Relaxed structures: Al2AsSb

In Al2AsSb, one Al atom in 12 (site 1 of 6) was replaced by Si, Zn or In. All runs used one cell of 24 atoms, in which the atoms and the lattice relaxed.

Si substituting for Al (site 1 of 6) in Al2AsSb (Pm), 1 in 12, relaxed in r2SCAN (VASP):
24
Lattice="-7.302 -4.189 -0.0084 7.302 -4.189 0.0084 0.0118 -4.189 10.2076" pbc="T T T"
Al -3.533 -6.269 0.055
Al -0.143 -4.189 0.128
Si 7.198 -4.189 0.098
Al -3.533 -2.109 0.055
As -0.006 -8.378 2.507
As -3.625 -6.28 2.498
As 3.677 -6.287 2.507
As -0.011 -4.189 2.573
Al -4.842 -4.189 3.203
Al 2.453 -4.189 3.193
Al -1.234 -6.272 3.261
Al -1.234 -2.105 3.261
Sb 2.455 -8.378 5.907
Sb -1.242 -6.29 5.93
Sb 6.06 -6.277 5.938
Sb 2.49 -4.189 5.863
Al -6.091 -6.308 6.786
Al 1.212 -6.258 6.795
Al -2.427 -8.378 6.967
Al 4.872 -8.378 6.964
Sb 1.236 -10.476 9.45
As -2.429 -8.378 9.441
Sb 1.236 -6.279 9.45
As 4.893 -8.378 9.462

Si substituting for Al (site 1 of 6) in Al2AsSb (Pm), 1 in 12, relaxed in PBEsol (VASP):
24
Lattice="-7.2989 -4.1839 -0.0082 7.2989 -4.1839 0.0082 0.0116 -4.1839 10.1861" pbc="T T T"
Al -3.533 -6.264 0.055
Al -0.149 -4.184 0.13
Si 7.201 -4.184 0.099
Al -3.533 -2.104 0.055
As -0.003 -8.368 2.507
As -3.624 -6.273 2.5
As 3.675 -6.279 2.508
As -0.011 -4.184 2.576
Al -4.84 -4.184 3.2
Al 2.451 -4.184 3.175
Al -1.234 -6.267 3.251
Al -1.234 -2.101 3.251
Sb 2.495 -4.184 5.841
Sb 2.453 -8.368 5.9
Sb -1.243 -6.284 5.913
Sb 6.056 -6.268 5.921
Al -6.089 -6.307 6.77
Al 1.209 -6.245 6.778
Al 4.871 -8.368 6.946
Al -2.426 -8.368 6.951
Sb 1.234 -10.465 9.431
As -2.435 -8.368 9.421
As 4.902 -8.368 9.445
Sb 1.234 -6.271 9.431

Zn substituting for Al (site 1 of 6) in Al2AsSb (Pm), 1 in 12, relaxed in r2SCAN (VASP):
24
Lattice="-7.2899 -4.1183 0.0242 7.2899 -4.1183 -0.0242 -0.0343 -4.1183 10.3626" pbc="T T T"
Al -3.55 -6.2 0.049
Al -3.55 -2.037 0.049
Al -0.122 -4.118 0.112
Zn 7.121 -4.118 0.14
As -3.618 -6.175 2.517
As 3.672 -6.18 2.493
As -0.012 -8.237 2.601
As -0.019 -4.118 2.583
Al 2.444 -4.118 3.235
Al -1.234 -6.197 3.344
Al -4.867 -4.118 3.264
Al -1.234 -2.04 3.344
Sb 2.472 -8.237 5.919
Sb 2.465 -4.118 5.923
Sb -1.271 -6.163 6.023
Sb 6.019 -6.192 5.999
Al 1.184 -10.29 6.92
Al 1.184 -6.183 6.92
Al -2.45 -8.237 7.119
Al 4.819 -8.237 7.131
Sb 1.194 -10.337 9.542
Sb 1.194 -6.136 9.542
As -2.467 -8.237 9.595
As 4.828 -8.237 9.573

Zn substituting for Al (site 1 of 6) in Al2AsSb (Pm), 1 in 12, relaxed in PBEsol (VASP):
24
Lattice="-7.2883 -4.1045 0.0278 7.2883 -4.1045 -0.0278 -0.0394 -4.1045 10.3552" pbc="T T T"
Al -3.556 -6.178 0.048
Al -3.556 -2.031 0.048
Al -0.114 -4.105 0.107
Zn 7.114 -4.105 0.144
As -3.616 -6.153 2.517
As 3.672 -6.161 2.49
As -0.009 -8.209 2.594
As -0.016 -4.105 2.582
Al 2.442 -4.105 3.23
Al -1.236 -6.175 3.342
Al -4.867 -4.105 3.265
Al -1.236 -2.034 3.342
Sb 2.474 -8.209 5.911
Sb 2.466 -4.105 5.912
Sb 6.014 -6.173 5.986
Sb -1.274 -6.141 6.014
Al 1.177 -10.255 6.917
Al 1.177 -6.163 6.917
Al -2.455 -8.209 7.117
Al 4.812 -8.209 7.13
Sb 1.184 -10.319 9.538
Sb 1.184 -6.099 9.538
As -2.469 -8.209 9.591
As 4.831 -8.209 9.572

In substituting for Al (site 1 of 6) in Al2AsSb (Pm), 1 in 12, relaxed in r2SCAN (VASP):
24
Lattice="-7.3071 -4.2144 -0.0046 7.3071 -4.2144 0.0046 0.0065 -4.2144 10.3323" pbc="T T T"
Al -3.556 -6.318 0.043
Al -3.556 -2.11 0.043
Al -0.113 -4.214 0.104
In 7.213 -4.214 0.095
As -3.623 -6.323 2.51
As 3.684 -6.32 2.515
As -0.017 -4.214 2.586
As -0.011 -8.429 2.721
Al -4.835 -4.214 3.257
Al 2.459 -4.214 3.258
Al -1.236 -6.312 3.367
Al -1.236 -2.116 3.367
Sb 2.485 -8.429 5.915
Sb 2.482 -4.214 5.94
Sb -1.258 -6.311 6.039
Sb 6.05 -6.332 6.044
Al -6.081 -6.312 6.836
Al 1.226 -6.331 6.841
Al -2.43 -8.429 7.064
Al 4.852 -8.429 7.068
Sb 1.276 -10.451 9.478
As 4.761 -8.429 9.53
Sb 1.276 -6.407 9.478
As -2.435 -8.429 9.56

In substituting for Al (site 1 of 6) in Al2AsSb (Pm), 1 in 12, relaxed in PBEsol (VASP):
24
Lattice="-7.2977 -4.2106 -0.0048 7.2977 -4.2106 0.0048 0.0068 -4.2106 10.3156" pbc="T T T"
Al -3.552 -6.311 0.043
Al -3.552 -2.11 0.043
Al -0.113 -4.211 0.105
In 7.207 -4.211 0.097
As -3.619 -6.318 2.509
As 3.679 -6.314 2.514
As -0.015 -4.211 2.587
As -0.01 -8.421 2.718
Al -4.828 -4.211 3.249
Al 2.456 -4.211 3.251
Al -1.234 -6.306 3.361
Al -1.234 -2.115 3.361
Sb 2.485 -8.421 5.902
Sb 2.481 -4.211 5.927
Sb -1.259 -6.305 6.028
Sb 6.039 -6.327 6.032
Al -6.073 -6.307 6.821
Al 1.224 -6.325 6.826
Al -2.426 -8.421 7.052
Al 4.846 -8.421 7.06
Sb 1.273 -10.442 9.462
As -2.434 -8.421 9.545
As 4.76 -8.421 9.522
Sb 1.273 -6.4 9.462
